Relaxed structures: HfCl4

In HfCl4, a fraction x of the Hf atoms was replaced by Zr. Every composition used one cell of 10 atoms with 2 of these sites, and the atoms and the lattice relaxed.

ZrCl4 (P2/c), relaxed in PBE+D3(BJ) (doubtful):
{"group": "P2/c", "cell": {"a": 6.346, "b": 7.436, "c": 6.219, "beta": 108.61}, "sites": [["Cl", "4g", 0.2441, 0.1351, 0.018], ["Cl", "4g", 0.2712, 0.3921, 0.504], ["Zr", "2f", 0.5, 0.3341, 0.25]]}
